Relaxed structures: Ba4Hf3O10

Shear strain was applied to Ba4Hf3O10 between [100] and [001]. The strain is the decrease of the right angle between them, in hundredths of a radian. Indices refer to the conventional cell of the ordered crystal (I4/mmm). Only the atoms relaxed in the strained cells.

Ba4Hf3O10 (I4/mmm), relaxed in HSE06 (our DFT code):
{"group": "I4/mmm", "cell": {"a": 4.174, "c": 30.108}, "sites": [["Ba", "4e", 0, 0, 0.2962], ["Ba", "4e", 0, 0, 0.4312], ["Hf", "2a", 0, 0, 0], ["Hf", "4e", 0, 0, 0.1396], ["O", "4c", 0, 0.5, 0], ["O", "4e", 0, 0, 0.0693], ["O", "4e", 0, 0, 0.2084], ["O", "8g", 0, 0.5, 0.1388]]}

Ba4Hf3O10 (I4/mmm), relaxed in vdW-DF2 (VASP):
{"group": "I4/mmm", "cell": {"a": 4.254, "c": 30.801}, "sites": [["Ba", "4e", 0, 0, 0.2959], ["Ba", "4e", 0, 0, 0.4313], ["Hf", "2a", 0, 0, 0], ["Hf", "4e", 0, 0, 0.1391], ["O", "4c", 0, 0.5, 0], ["O", "4e", 0, 0, 0.0692], ["O", "4e", 0, 0, 0.208], ["O", "8g", 0, 0.5, 0.1384]]}

Ba4Hf3O10 (I4/mmm), relaxed in r2SCAN+D3(BJ)-ATM+SOC (our DFT code):
{"group": "I4/mmm", "cell": {"a": 4.166, "c": 30.088}, "sites": [["Ba", "4e", 0, 0, 0.2962], ["Ba", "4e", 0, 0, 0.4312], ["Hf", "2a", 0, 0, 0], ["Hf", "4e", 0, 0, 0.1394], ["O", "4c", 0, 0.5, 0], ["O", "4e", 0, 0, 0.0693], ["O", "4e", 0, 0, 0.2083], ["O", "8g", 0, 0.5, 0.1386]]}

Ba4Hf3O10 (I4/mmm), +0.75% shear strain between [100] and [001], relaxed in HSE06 (our DFT code):
{"group": "C2/m", "cell": {"a": 30.366, "b": 4.174, "c": 4.174, "beta": 97.47}, "sites": [["Ba", "4i", 0.0688, 0.5, 0.5676], ["Ba", "4i", 0.2038, 0.5, 0.7017], ["Hf", "2a", 0, 0, 0], ["Hf", "4i", 0.1396, 0, 0.1375], ["O", "2b", 0, 0.5, 0], ["O", "2c", 0, 0, 0.5], ["O", "4i", 0.0693, 0, 0.068], ["O", "4i", 0.1388, 0.5, 0.1365], ["O", "4i", 0.1388, 0, 0.6364], ["O", "4i", 0.2084, 0, 0.2031]]}

Ba4Hf3O10 (I4/mmm), +0.75% shear strain between [100] and [001], relaxed in PBEsol (our DFT code):
{"group": "C2/m", "cell": {"a": 30.186, "b": 4.156, "c": 4.156, "beta": 97.48}, "sites": [["Ba", "4i", 0.0689, 0.5, 0.5677], ["Ba", "4i", 0.2037, 0.5, 0.7014], ["Hf", "2a", 0, 0, 0], ["Hf", "4i", 0.1398, 0, 0.1378], ["O", "2b", 0, 0.5, 0], ["O", "2c", 0, 0, 0.5], ["O", "4i", 0.0695, 0, 0.0681], ["O", "4i", 0.1388, 0.5, 0.1366], ["O", "4i", 0.1388, 0, 0.6365], ["O", "4i", 0.209, 0, 0.2036]]}

Ba4Hf3O10 (I4/mmm), +0.75% shear strain between [100] and [001], relaxed in r2SCAN (our DFT code):
{"group": "C2/m", "cell": {"a": 30.417, "b": 4.175, "c": 4.175, "beta": 97.46}, "sites": [["Ba", "4i", 0.0688, 0.5, 0.5675], ["Ba", "4i", 0.2038, 0.5, 0.7012], ["Hf", "2a", 0, 0, 0], ["Hf", "4i", 0.1394, 0, 0.1371], ["O", "2b", 0, 0.5, 0], ["O", "2c", 0, 0, 0.5], ["O", "4i", 0.0693, 0, 0.0678], ["O", "4i", 0.1386, 0.5, 0.136], ["O", "4i", 0.1386, 0, 0.636], ["O", "4i", 0.2082, 0, 0.2028]]}

Ba4Hf3O10 (I4/mmm), +0.75% shear strain between [100] and [001], relaxed in vdW-DF2 (VASP):
{"group": "C2/m", "cell": {"a": 31.059, "b": 4.254, "c": 4.254, "beta": 97.44}, "sites": [["Ba", "4i", 0.0687, 0.5, 0.5676], ["Ba", "4i", 0.2041, 0.5, 0.7018], ["Hf", "2a", 0, 0, 0], ["Hf", "4i", 0.1391, 0, 0.1371], ["O", "2b", 0, 0.5, 0], ["O", "2c", 0, 0, 0.5], ["O", "4i", 0.0692, 0, 0.0678], ["O", "4i", 0.1384, 0.5, 0.1362], ["O", "4i", 0.1384, 0, 0.6361], ["O", "4i", 0.208, 0, 0.2031]]}

Ba4Hf3O10 (I4/mmm), +0.75% shear strain between [100] and [001], relaxed in r2SCAN+D3(BJ)-ATM+SOC (our DFT code):
{"group": "C2/m", "cell": {"a": 30.344, "b": 4.166, "c": 4.166, "beta": 97.46}, "sites": [["Ba", "4i", 0.0688, 0.5, 0.5675], ["Ba", "4i", 0.2038, 0.5, 0.7012], ["Hf", "2a", 0, 0, 0], ["Hf", "4i", 0.1394, 0, 0.1371], ["O", "2b", 0, 0.5, 0], ["O", "2c", 0, 0, 0.5], ["O", "4i", 0.0693, 0, 0.0678], ["O", "4i", 0.1386, 0.5, 0.1359], ["O", "4i", 0.1386, 0, 0.6359], ["O", "4i", 0.2083, 0, 0.2028]]}

Ba4Hf3O10 (I4/mmm), +1.5% shear strain between [100] and [001], relaxed in HSE06 (our DFT code):
{"group": "C2/m", "cell": {"a": 30.335, "b": 4.174, "c": 4.174, "beta": 97.05}, "sites": [["Ba", "4i", 0.0688, 0.5, 0.5665], ["Ba", "4i", 0.2038, 0.5, 0.6996], ["Hf", "2a", 0, 0, 0], ["Hf", "4i", 0.1396, 0, 0.1355], ["O", "2b", 0, 0.5, 0], ["O", "2c", 0, 0, 0.5], ["O", "4i", 0.0693, 0, 0.0667], ["O", "4i", 0.1388, 0.5, 0.1342], ["O", "4i", 0.1388, 0, 0.6341], ["O", "4i", 0.2084, 0, 0.1978]]}

Ba4Hf3O10 (I4/mmm), +1.5% shear strain between [100] and [001], relaxed in PBEsol (our DFT code):
{"group": "C2/m", "cell": {"a": 30.156, "b": 4.156, "c": 4.156, "beta": 97.06}, "sites": [["Ba", "4i", 0.0689, 0.5, 0.5665], ["Ba", "4i", 0.2037, 0.5, 0.6992], ["Hf", "2a", 0, 0, 0], ["Hf", "4i", 0.1398, 0, 0.1357], ["O", "2b", 0, 0.5, 0], ["O", "2c", 0, 0, 0.5], ["O", "4i", 0.0695, 0, 0.0667], ["O", "4i", 0.1388, 0.5, 0.1343], ["O", "4i", 0.1389, 0, 0.6342], ["O", "4i", 0.209, 0, 0.1983]]}

Ba4Hf3O10 (I4/mmm), +1.5% shear strain between [100] and [001], relaxed in r2SCAN (our DFT code):
{"group": "C2/m", "cell": {"a": 30.387, "b": 4.175, "c": 4.175, "beta": 97.04}, "sites": [["Ba", "4i", 0.0688, 0.5, 0.5662], ["Ba", "4i", 0.2038, 0.5, 0.6987], ["Hf", "2a", 0, 0, 0], ["Hf", "4i", 0.1394, 0, 0.1348], ["O", "2b", 0, 0.5, 0], ["O", "2c", 0, 0, 0.5], ["O", "4i", 0.0693, 0, 0.0664], ["O", "4i", 0.1386, 0.5, 0.1334], ["O", "4i", 0.1386, 0, 0.6334], ["O", "4i", 0.2082, 0, 0.1973]]}

Ba4Hf3O10 (I4/mmm), +1.5% shear strain between [100] and [001], relaxed in vdW-DF2 (VASP):
{"group": "C2/m", "cell": {"a": 31.028, "b": 4.254, "c": 4.254, "beta": 97.02}, "sites": [["Ba", "4i", 0.0687, 0.5, 0.5665], ["Ba", "4i", 0.2041, 0.5, 0.6996], ["Hf", "2a", 0, 0, 0], ["Hf", "4i", 0.1391, 0, 0.135], ["O", "2b", 0, 0.5, 0], ["O", "2c", 0, 0, 0.5], ["O", "4i", 0.0692, 0, 0.0665], ["O", "4i", 0.1384, 0.5, 0.1338], ["O", "4i", 0.1384, 0, 0.6337], ["O", "4i", 0.208, 0, 0.1981]]}

Ba4Hf3O10 (I4/mmm), +1.5% shear strain between [100] and [001], relaxed in r2SCAN+D3(BJ)-ATM+SOC (our DFT code):
{"group": "C2/m", "cell": {"a": 30.313, "b": 4.166, "c": 4.166, "beta": 97.04}, "sites": [["Ba", "4i", 0.0688, 0.5, 0.5662], ["Ba", "4i", 0.2038, 0.5, 0.6986], ["Hf", "2a", 0, 0, 0], ["Hf", "4i", 0.1394, 0, 0.1347], ["O", "2b", 0, 0.5, 0], ["O", "2c", 0, 0, 0.5], ["O", "4i", 0.0693, 0, 0.0664], ["O", "4i", 0.1386, 0.5, 0.1333], ["O", "4i", 0.1386, 0, 0.6333], ["O", "4i", 0.2084, 0, 0.1973]]}

Ba4Hf3O10 (I4/mmm), +2.25% shear strain between [100] and [001], relaxed in HSE06 (our DFT code):
{"group": "C2/m", "cell": {"a": 30.305, "b": 4.174, "c": 4.174, "beta": 96.63}, "sites": [["Ba", "4i", 0.0688, 0.5, 0.5653], ["Ba", "4i", 0.2038, 0.5, 0.6975], ["Hf", "2a", 0, 0, 0], ["Hf", "4i", 0.1396, 0, 0.1335], ["O", "2b", 0, 0.5, 0], ["O", "2c", 0, 0, 0.5], ["O", "4i", 0.0693, 0, 0.0653], ["O", "4i", 0.1388, 0.5, 0.1319], ["O", "4i", 0.1388, 0, 0.6317], ["O", "4i", 0.2084, 0, 0.1925]]}

Ba4Hf3O10 (I4/mmm), +2.25% shear strain between [100] and [001], relaxed in PBEsol (our DFT code):
{"group": "C2/m", "cell": {"a": 30.126, "b": 4.156, "c": 4.156, "beta": 96.64}, "sites": [["Ba", "4i", 0.0689, 0.5, 0.5653], ["Ba", "4i", 0.2037, 0.5, 0.6969], ["Hf", "2a", 0, 0, 0], ["Hf", "4i", 0.1398, 0, 0.1337], ["O", "2b", 0, 0.5, 0], ["O", "2c", 0, 0, 0.5], ["O", "4i", 0.0695, 0, 0.0653], ["O", "4i", 0.1389, 0.5, 0.132], ["O", "4i", 0.1389, 0, 0.6318], ["O", "4i", 0.209, 0, 0.1929]]}

Ba4Hf3O10 (I4/mmm), +2.25% shear strain between [100] and [001], relaxed in r2SCAN (our DFT code):
{"group": "C2/m", "cell": {"a": 30.357, "b": 4.175, "c": 4.176, "beta": 96.62}, "sites": [["Ba", "4i", 0.0688, 0.5, 0.5649], ["Ba", "4i", 0.2038, 0.5, 0.6963], ["Hf", "2a", 0, 0, 0], ["Hf", "4i", 0.1394, 0, 0.1326], ["O", "2b", 0, 0.5, 0], ["O", "2c", 0, 0, 0.5], ["O", "4i", 0.0693, 0, 0.0649], ["O", "4i", 0.1386, 0.5, 0.1309], ["O", "4i", 0.1386, 0, 0.6308], ["O", "4i", 0.2082, 0, 0.1918]]}

Ba4Hf3O10 (I4/mmm), +2.25% shear strain between [100] and [001], relaxed in vdW-DF2 (VASP):
{"group": "C2/m", "cell": {"a": 30.998, "b": 4.254, "c": 4.254, "beta": 96.6}, "sites": [["Ba", "4i", 0.0687, 0.5, 0.5653], ["Ba", "4i", 0.2041, 0.5, 0.6975], ["Hf", "2a", 0, 0, 0], ["Hf", "4i", 0.1391, 0, 0.133], ["O", "2b", 0, 0.5, 0], ["O", "2c", 0, 0, 0.5], ["O", "4i", 0.0692, 0, 0.0652], ["O", "4i", 0.1384, 0.5, 0.1315], ["O", "4i", 0.1385, 0, 0.6313], ["O", "4i", 0.208, 0, 0.193]]}

Ba4Hf3O10 (I4/mmm), +2.25% shear strain between [100] and [001], relaxed in r2SCAN+D3(BJ)-ATM+SOC (our DFT code):
{"group": "C2/m", "cell": {"a": 30.284, "b": 4.166, "c": 4.166, "beta": 96.62}, "sites": [["Ba", "4i", 0.0688, 0.5, 0.5649], ["Ba", "4i", 0.2039, 0.5, 0.696], ["Hf", "2a", 0, 0, 0], ["Hf", "4i", 0.1394, 0, 0.1324], ["O", "2b", 0, 0.5, 0], ["O", "2c", 0, 0, 0.5], ["O", "4i", 0.0693, 0, 0.0649], ["O", "4i", 0.1386, 0.5, 0.1307], ["O", "4i", 0.1386, 0, 0.6307], ["O", "4i", 0.2084, 0, 0.1918]]}
